TaWMo4 (P-3m1)

TaWMo4 was derived from TaNbMo4 (P-3m1) by replacing Nb by W.

We optimised the atoms and lattice with plane-wave r2SCAN in our DFT code, keeping the symmetry. For comparison we relaxed it with PBEsol (our DFT code).

Computing times, on virtual CPUs of a shared AMD EPYC server
Method | k-points | One run
r2SCAN (our DFT code) | 10×10×7 | 31 s on 1 CPU
PBEsol (our DFT code) | 10×10×7 | 23 s on 1 CPU
rSCAN (GPAW) | 10×10×7 | not given
HSE06 (our DFT code) | 8×8×6 | 47 s on 4 CPUs
One run is the wall time to compute the 6-atom cell from scratch, at fixed geometry with those k-points, plus any analysis of its bands, orbitals and charges, which differs between methods.

The plasma energy is the unscreened one, from the bands' slopes on the Fermi surface, which was sampled on a fine grid of its own, and not on the k-mesh. It is not the plasmon's energy, which is shifted by transitions between bands. Among metals that have been measured, Drude fits to optical data mostly come within 10% of such values for simple and noble metals. They are up to about 40% lower for transition metals and their compounds, and lower still for strongly correlated ones. The mean over directions is a root mean square. Spin-orbit coupling can matter with Ta and W: in tests on metals with 5d elements, it lowered the plasma energy by 5% typically and 17% at most. The resistivity is only the part that phonons cause in a perfect, ordered crystal, by the Boltzmann equation with harmonic phonons and no thermal expansion. In tests, half of 74 compounds measured 1.1 to 2 times r2SCAN's value, or 1.2 to 2.1 times PBEsol's, in part from their defects. A quarter measured more, carbides often several times as much, and a few about a third less than was computed. Spin-orbit coupling is left out, and can matter with Ta or W: in tests with Ta, W, Re, Ir and Pt, leaving it out put the resistivity 4 to 36% low. The mean over directions is the inverse of the mean conductivity, and is near a polycrystal's value.

Method | Formation energy (eV/atom) | Volume per atom (Å³) | Resistivity from phonons at 300 K (mean over directions), in μΩ cm | Drude plasma energy (mean over directions), in eV
r2SCAN | −0.078 | 16.02 | 4.86 | 7.38
PBEsol | −0.077 | 15.72 | 4.61 | 7.58

It has no band gap in r2SCAN. It has none in HSE06 either.

At 0 K, r2SCAN finds no imaginary vibration in a supercell of 108 atoms.

Trigonal, P-3m1 (No. 164), with a = 4.489 Å, c = 5.506 Å
W 1b (0, 0, 1/2)
Mo 2d (1/3, 2/3, 0.171), 2d (2/3, 1/3, 0.332)
Ta 1a (0, 0, 0)